Computed properties of Sr4SSe3 (P4/mmm)

The starting structure is a calculated one from the Open Quantum Materials Database.

Structure relaxed by r2SCAN in our DFT code. Also run on that structure: G0W0@HSE06 (VASP). Relaxed separately: PBEsol (our DFT code) and the machine-learned potential SevenNet-l3i5.

Computing times, on virtual CPUs of a shared Intel Xeon server
Method | k-points | One run
r2SCAN (our DFT code) | 6×6×2 | 74 s on 1 CPU
PBEsol (our DFT code) | 6×6×2 | 50 s on 1 CPU
MS-PBEl (VASP) | 6×6×2 | not given
r2SCAN+D3(BJ) (our DFT code) | 6×6×2 | 46 s on 1 CPU
HSE06 (VASP) | 4×4×1 | not given
DSH (VASP) | 4×4×1 | not given
G0W0@HSE06 (VASP) | 3×3×1 | not given
evGW0@PBEsol (VASP) | 3×3×1 | not given
SevenNet-l3i5 | n/a | under 1 s on 1 CPU
One run is the wall time to compute the 8-atom cell from scratch, at fixed geometry with those k-points, plus any analysis of its bands, orbitals and charges, which differs between methods. One run of DSH (VASP) leaves out the run for its permittivity.

The G0W0@HSE06 gap is rough, as its basis and k-mesh aren't fully converged. The formation energy's elemental references include the S8 molecule.

The crystal is tetragonal (P4/mmm). Its primitive cell in extended XYZ format, in Å:
8
Lattice="4.3984 0 0 0 4.3984 0 0 0 12.4312" pbc="T T T"
S 2.199 2.199 6.216
Se 2.199 2.199 0
Se 0 0 3.128
Se 0 0 9.303
Sr 0 0 0
Sr 0 0 6.216
Sr 2.199 2.199 3.17
Sr 2.199 2.199 9.262

At 0 K, r2SCAN finds no imaginary vibration at the zone centre.

Property | r2SCAN | G0W0@HSE06 | PBEsol | SevenNet-l3i5
Band gap (eV) | 2.69 | 4.09 | 2.06 | n/a
Formation energy (eV/atom) | −2.399 | n/a | −2.105 | −2.079
Volume per atom (Å³) | 30.06 | n/a | 28.96 | 30.44
Mean static permittivity | 10.7 | n/a | 11.8 | n/a
Bulk modulus (GPa) | n/a | n/a | 47 | 43
Harmonic-mean hole mass (m_e) | 0.50 | n/a | 0.43 | n/a
Mean electronic permittivity | 4.59 | n/a | 5.26 | n/a
Shear modulus (GPa) | n/a | n/a | 30 | 22
Debye temperature from elasticity (K) | n/a | n/a | 281 | 244
Highest TO phonon at Γ (cm⁻¹) | 225 | n/a | 221 | 203

In r2SCAN the gap is direct; the valence edge is mainly Se p; the conduction edge is mainly Sr d. The self-consistent evGW0@PBEsol in the program VASP gives a band gap of 3.83 eV.